Relaxed structures: In4GaSb5

One point defect at a time was put into In4GaSb5: In vacancy; In-on-Sb antisite (next to 4 In). The perfect cell has 30 atoms. Its lattice was held, and the atoms relaxed.

In4GaSb5 (I-4), relaxed in PBE (VASP):
{"group": "I-4", "cell": {"a": 10.353, "c": 6.552}, "sites": [["Ga", "2c", 0, 0.5, 0.25], ["In", "8g", 0.1003, 0.7964, 0.7506], ["Sb", "2a", 0, 0, 0], ["Sb", "8g", 0.0951, 0.3075, 0.4862]]}

A neutral In vacancy in In4GaSb5 (I-4), 30-atom cell, relaxed in PBE (VASP):
29
Lattice="-10.3528 0 0 0 -10.3528 0 -5.1764 -5.1764 9.8282" pbc="T T T"
Sb -10.352 -10.336 0.013
Sb -4.477 -8.291 0.103
Sb -1.996 -4.2 0.106
Sb -8.094 -6.185 0.306
In -2.206 -9.299 1.557
Ga -10.267 -5.168 1.584
In -4.209 -3.197 1.715
In -8.202 -0.944 1.688
Sb -5.411 -5.497 3.023
Sb -11.342 -7.163 3.145
Sb -7 -9.123 3.19
Sb -9.355 -3.144 3.205
Sb -3.206 -11.372 3.366
In -9.244 -8.214 4.84
In -3.168 -6.235 4.802
In -7.198 -4.151 4.848
In -11.397 -12.45 4.946
Ga -5.228 -10.336 4.876
Sb -6.139 -12.349 6.504
Sb -10.288 -10.334 6.544
Sb -4.188 -8.385 6.462
Sb -8.351 -6.12 6.631
Sb -12.386 -4.224 6.621
In -12.436 -9.347 8.226
In -6.222 -7.281 8.192
Ga -10.348 -5.137 8.231
In -14.394 -13.347 8.297
In -8.286 -11.483 8.278
Sb -11.331 -7.166 9.742

A neutral In-on-Sb antisite (next to 4 In) in In4GaSb5 (I-4), 30-atom cell, relaxed in PBE (VASP):
{"group": "I-4", "cell": {"a": 10.353, "c": 19.656}, "sites": [["Ga", "2c", 0, 0.5, 0.25], ["Ga", "4f", 0, 0.5, 0.586], ["In", "2a", 0, 0, 0], ["In", "8g", 0.1013, 0.2023, 0.7509], ["In", "8g", 0.103, 0.209, 0.0772], ["In", "8g", 0.1048, 0.2007, 0.4152], ["Sb", "4e", 0, 0, 0.3325], ["Sb", "8g", 0.0852, 0.6942, 0.5057], ["Sb", "8g", 0.0919, 0.6935, 0.1698], ["Sb", "8g", 0.0964, 0.6955, 0.8382]]}
